Relaxed structures: Ca2HgSb

Biaxial strain was applied to Ca2HgSb in the (111) plane. Positive strain is tensile. Indices refer to the conventional cell of the ordered crystal (Fm-3m). The atoms and the rest of the lattice relaxed, so that the only stress is the imposed one.

Ca2HgSb (Fm-3m), +1% biaxial strain in the (111) plane, relaxed in PBEsol (VASP):
{"group": "R-3m", "cell": {"a": 5.394, "c": 12.984}, "sites": [["Ca", "6c", 0, 0, 0.2498], ["Hg", "3a", 0, 0, 0], ["Sb", "3b", 0, 0, 0.5]]}

Ca2HgSb (Fm-3m), +2% biaxial strain in the (111) plane, relaxed in PBEsol (VASP):
{"group": "R-3m", "cell": {"a": 5.448, "c": 12.9}, "sites": [["Ca", "6c", 0, 0, 0.2495], ["Hg", "3a", 0, 0, 0], ["Sb", "3b", 0, 0, 0.5]]}

Ca2HgSb (Fm-3m), +3% biaxial strain in the (111) plane, relaxed in PBEsol (VASP):
{"group": "R-3m", "cell": {"a": 5.501, "c": 12.828}, "sites": [["Ca", "6c", 0, 0, 0.2493], ["Hg", "3a", 0, 0, 0], ["Sb", "3b", 0, 0, 0.5]]}

Ca2HgSb (Fm-3m), +3% biaxial strain in the (111) plane, other dimensions held, relaxed in PBEsol (VASP):
{"group": "R-3m", "cell": {"a": 5.501, "c": 13.083}, "sites": [["Ca", "6c", 0, 0, 0.2496], ["Hg", "3a", 0, 0, 0], ["Sb", "3b", 0, 0, 0.5]]}
